Relaxed structures: MoRuIrO6

Hydrostatic pressure was applied to MoRuIrO6. The atoms and the lattice relaxed at each pressure.

MoRuIrO6 (P-3m1), spin-polarized, relaxed in r2SCAN (VASP):
{"group": "P-3m1", "cell": {"a": 3.489, "c": 16.64}, "sites": [["Ir", "2c", 0, 0, 0.254], ["Mo", "2d", "1/3", "2/3", 0.9142], ["O", "2c", 0, 0, 0.1285], ["O", "2c", 0, 0, 0.3768], ["O", "2d", "1/3", "2/3", 0.0431], ["O", "2d", "1/3", "2/3", 0.2933], ["O", "2d", "1/3", "2/3", 0.5423], ["O", "2d", "1/3", "2/3", 0.7862], ["Ru", "2d", "1/3", "2/3", 0.4182]]}

MoRuIrO6 (P-3m1), spin-polarized, relaxed in PBEsol (Quantum ESPRESSO):
{"group": "P-3m1", "cell": {"a": 3.464, "c": 16.531}, "sites": [["Ir", "2c", 0, 0, 0.2537], ["Mo", "2d", "1/3", "2/3", 0.9143], ["O", "2c", 0, 0, 0.1285], ["O", "2c", 0, 0, 0.377], ["O", "2d", "1/3", "2/3", 0.0431], ["O", "2d", "1/3", "2/3", 0.2936], ["O", "2d", "1/3", "2/3", 0.5422], ["O", "2d", "1/3", "2/3", 0.7867], ["Ru", "2d", "1/3", "2/3", 0.4182]]}

MoRuIrO6 (P-3m1), at 2 GPa, spin-polarized, relaxed in r2SCAN (VASP):
{"group": "P-3m1", "cell": {"a": 3.481, "c": 16.604}, "sites": [["Ir", "2c", 0, 0, 0.2539], ["Mo", "2d", "1/3", "2/3", 0.9142], ["O", "2c", 0, 0, 0.1285], ["O", "2c", 0, 0, 0.3769], ["O", "2d", "1/3", "2/3", 0.0431], ["O", "2d", "1/3", "2/3", 0.2933], ["O", "2d", "1/3", "2/3", 0.5423], ["O", "2d", "1/3", "2/3", 0.7862], ["Ru", "2d", "1/3", "2/3", 0.4182]]}

MoRuIrO6 (P-3m1), at 2 GPa, spin-polarized, relaxed in PBEsol (Quantum ESPRESSO):
{"group": "P-3m1", "cell": {"a": 3.456, "c": 16.498}, "sites": [["Ir", "2c", 0, 0, 0.2537], ["Mo", "2d", "1/3", "2/3", 0.9144], ["O", "2c", 0, 0, 0.1284], ["O", "2c", 0, 0, 0.377], ["O", "2d", "1/3", "2/3", 0.0431], ["O", "2d", "1/3", "2/3", 0.2936], ["O", "2d", "1/3", "2/3", 0.5423], ["O", "2d", "1/3", "2/3", 0.7867], ["Ru", "2d", "1/3", "2/3", 0.4182]]}

MoRuIrO6 (P-3m1), at 4 GPa, spin-polarized, relaxed in r2SCAN (VASP):
{"group": "P-3m1", "cell": {"a": 3.474, "c": 16.568}, "sites": [["Ir", "2c", 0, 0, 0.2539], ["Mo", "2d", "1/3", "2/3", 0.9142], ["O", "2c", 0, 0, 0.1284], ["O", "2c", 0, 0, 0.3769], ["O", "2d", "1/3", "2/3", 0.0431], ["O", "2d", "1/3", "2/3", 0.2933], ["O", "2d", "1/3", "2/3", 0.5424], ["O", "2d", "1/3", "2/3", 0.7862], ["Ru", "2d", "1/3", "2/3", 0.4182]]}

MoRuIrO6 (P-3m1), at 4 GPa, spin-polarized, relaxed in PBEsol (Quantum ESPRESSO):
{"group": "P-3m1", "cell": {"a": 3.449, "c": 16.465}, "sites": [["Ir", "2c", 0, 0, 0.2536], ["Mo", "2d", "1/3", "2/3", 0.9144], ["O", "2c", 0, 0, 0.1284], ["O", "2c", 0, 0, 0.3771], ["O", "2d", "1/3", "2/3", 0.0431], ["O", "2d", "1/3", "2/3", 0.2936], ["O", "2d", "1/3", "2/3", 0.5423], ["O", "2d", "1/3", "2/3", 0.7867], ["Ru", "2d", "1/3", "2/3", 0.4183]]}

MoRuIrO6 (P-3m1), at 6 GPa, spin-polarized, relaxed in r2SCAN (VASP):
{"group": "P-3m1", "cell": {"a": 3.467, "c": 16.534}, "sites": [["Ir", "2c", 0, 0, 0.2539], ["Mo", "2d", "1/3", "2/3", 0.9143], ["O", "2c", 0, 0, 0.1284], ["O", "2c", 0, 0, 0.377], ["O", "2d", "1/3", "2/3", 0.0431], ["O", "2d", "1/3", "2/3", 0.2933], ["O", "2d", "1/3", "2/3", 0.5424], ["O", "2d", "1/3", "2/3", 0.7862], ["Ru", "2d", "1/3", "2/3", 0.4182]]}
